Ca2Cu2Zn (Immm)

Ca2Cu2Zn was modelled from Ca2Ir2Zn (Immm) by replacing Ir by Ru, then replacing Ru by Cu.

We optimised the atoms and lattice with plane-wave r2SCAN, keeping the symmetry. For comparison we relaxed it with the hybrid HSE06, PBEsol and the machine-learned potential MACE-MPA-0.

Computing times, on virtual CPUs of a shared AMD EPYC server
Method | k-points | One run
r2SCAN | 12×12×12 | 2.5 min on 1 CPU
PBEsol | 12×12×12 | 1.8 min on 1 CPU
r2SCAN (second run) | 12×12×12 | 70 s on 1 CPU
HSE06 | 10×10×10 | 60 s on 12 CPUs
MACE-MPA-0 | n/a | under 1 s on 1 CPU
One run is the wall time to compute the 5-atom cell from scratch, at fixed geometry with those k-points, plus any analysis of its bands, orbitals and charges, which differs between methods.

HSE06 tends to make a metal's bands too wide and its moments too large, so a GGA is often nearer to measurement. The density of states is a broadened average over interpolated bands, and can be 20% or more from the value at the Fermi level itself.

Orthorhombic, Immm (No. 71), with a = 4.251 Å, b = 5.366 Å, c = 9.062 Å
Ca 4i (0, 0, 0.307)
Zn 2b (1/2, 0, 0)
Cu 4g (0, 0.247, 0)

Property | r2SCAN | HSE06 | PBEsol | MACE-MPA-0
Formation energy (eV/atom) | −0.175 | −0.161 | −0.166 | −0.200
Volume per atom (Å³) | 20.67 | 21.79 | 20.05 | 21.15
Bulk modulus (GPa) | n/a | n/a | 52 | 42
Density of states at E_F (states/eV per atom) | 0.57 | 0.50 | 0.64 | n/a
Shear modulus (GPa) | n/a | n/a | 19 | 20
Debye temperature from elasticity (K) | n/a | n/a | 254 | 263
Highest phonon at Γ (cm⁻¹) | n/a | n/a | 208 | 183

It has no band gap in r2SCAN. It has none in HSE06 either.

At 0 K, PBEsol finds no imaginary vibration at the zone centre.